Relaxed structures: InGaSe3

In InGaSe3, every Se atom was replaced by S or Te. Each began in the structure of InGaSe3, and the atoms and the lattice relaxed within its symmetry.

InGaSe3 (P21/m), relaxed in LDA (CP2K):
{"group": "P2_1/m", "cell": {"a": 6.794, "b": 3.867, "c": 10.477, "beta": 107.35}, "sites": [["Ga", "2e", 0.4004, 0.25, 0.2183], ["In", "2e", 0.038, 0.75, 0.2912], ["Se", "2e", 0.2182, 0.75, 0.0917], ["Se", "2e", 0.232, 0.75, 0.7144], ["Se", "2e", 0.2946, 0.25, 0.4201]]}

InGaS3 (P21/m), relaxed in HSE06+D3(BJ) (our DFT code):
{"group": "P2_1/m", "cell": {"a": 6.211, "b": 3.691, "c": 9.92, "beta": 102.59}, "sites": [["Ga", "2e", 0.3422, 0.25, 0.2341], ["In", "2e", 0.0675, 0.25, 0.6779], ["S", "2e", 0.1611, 0.75, 0.1303], ["S", "2e", 0.2137, 0.25, 0.4395], ["S", "2e", 0.3155, 0.75, 0.7974]]}

InGaS3 (P21/m), relaxed in LDA (CP2K):
{"group": "P2_1/m", "cell": {"a": 6.206, "b": 3.681, "c": 9.977, "beta": 102.44}, "sites": [["Ga", "2e", 0.3367, 0.25, 0.2326], ["In", "2e", 0.0736, 0.25, 0.6782], ["S", "2e", 0.1535, 0.75, 0.1288], ["S", "2e", 0.207, 0.25, 0.4367], ["S", "2e", 0.3209, 0.75, 0.8]]}

InGaTe3 (P21/m), relaxed in rVV10 (our DFT code):
{"group": "P2_1/m", "cell": {"a": 7.515, "b": 4.309, "c": 11.211, "beta": 106.97}, "sites": [["Ga", "2e", 0.4075, 0.25, 0.2161], ["In", "2e", 0.0499, 0.75, 0.2876], ["Te", "2e", 0.2207, 0.75, 0.7099], ["Te", "2e", 0.2256, 0.75, 0.0809], ["Te", "2e", 0.3013, 0.25, 0.4294]]}

InGaTe3 (P21/m), relaxed in HSE06+D3(BJ) (our DFT code):
{"group": "P2_1/m", "cell": {"a": 7.247, "b": 4.139, "c": 10.867, "beta": 104.88}, "sites": [["Ga", "2e", 0.4107, 0.25, 0.2159], ["In", "2e", 0.053, 0.75, 0.2897], ["Te", "2e", 0.2196, 0.75, 0.7115], ["Te", "2e", 0.2339, 0.75, 0.081], ["Te", "2e", 0.2996, 0.25, 0.4288]]}

InGaTe3 (P21/m), relaxed in LDA (CP2K):
{"group": "P2_1/m", "cell": {"a": 7.325, "b": 4.19, "c": 11.017, "beta": 107.91}, "sites": [["Ga", "2e", 0.402, 0.25, 0.2196], ["In", "2e", 0.0468, 0.75, 0.2902], ["Te", "2e", 0.2169, 0.75, 0.085], ["Te", "2e", 0.2233, 0.75, 0.7092], ["Te", "2e", 0.3016, 0.25, 0.4315]]}

InGaS3 (P21/m), held on the lattice of InGaSe3, relaxed in rVV10 (our DFT code):
{"group": "P2_1/m", "cell": {"a": 6.96, "b": 3.971, "c": 10.628, "beta": 105.78}, "sites": [["Ga", "2e", 0.4401, 0.25, 0.2421], ["In", "2e", 0.0549, 0.75, 0.3043], ["S", "2e", 0.2133, 0.75, 0.7245], ["S", "2e", 0.2778, 0.75, 0.1315], ["S", "2e", 0.2919, 0.25, 0.4184]]}

InGaS3 (P21/m), held on the lattice of InGaSe3, relaxed in LDA (CP2K):
{"group": "P2_1/m", "cell": {"a": 6.791, "b": 3.867, "c": 10.477, "beta": 107.25}, "sites": [["Ga", "2e", 0.4544, 0.25, 0.2623], ["In", "2e", 0.0722, 0.75, 0.3252], ["S", "2e", 0.1948, 0.75, 0.6993], ["S", "2e", 0.2878, 0.75, 0.1524], ["S", "2e", 0.3114, 0.25, 0.4368]]}
